Orthorhombic Ga2ZnN from first principles

This crystal was derived from Sc2ZnN (Cmcm) by replacing Sc by In, then replacing In by Ga.

The geometry is from r2SCAN (VASP, 520 eV cutoff) under symmetry constraints. Values from PBEsol (VASP) and the machine-learned potential PET-OMat-S follow a separate relaxation.

Computing times, on virtual CPUs of a shared Intel Xeon server
Method | k-points | One run
r2SCAN (VASP) | 11×8×11 | 3.5 min on 12 CPUs
PBEsol (VASP) | 11×8×11 | 2.5 min on 4 CPUs
PET-OMat-S | n/a | under 1 s on 1 CPU
One run is the wall time to compute the 8-atom cell from scratch, at fixed geometry with those k-points, plus any analysis of its bands, orbitals and charges, which differs between methods.

A machine-learned potential finds that this structure, once disturbed, distorts and gains at least 236 meV per atom. The density of states is a broadened average over interpolated bands, and can be 20% or more from the value at the Fermi level itself.

The crystal is orthorhombic, Cmcm (No. 63), with a = 3.012 Å, b = 15.046 Å, c = 4.748 Å. Its sites are N 4c (0, 0.2929, 1/4); Ga 4c (0, 0.1057, 3/4), 4c (0, 0.7028, 1/4); Zn 4c (0, 0.5395, 1/4).

At 0 K, PET-OMat-S finds it unstable, with imaginary vibration at the zone centre (down to 252i cm⁻¹). In r2SCAN it is unstable against its elements.

Formation energy (eV/atom): r2SCAN gives 0.143, PBEsol gives 0.099, PET-OMat-S gives 0.160
Volume per atom (Å³): r2SCAN gives 13.45, PBEsol gives 13.26, PET-OMat-S gives 14.20
Density of states at E_F (states/eV per atom): r2SCAN gives 0.19, PBEsol gives 0.20

It has no band gap in r2SCAN, and the states at the Fermi level are mainly Ga s, Ga p and Zn p.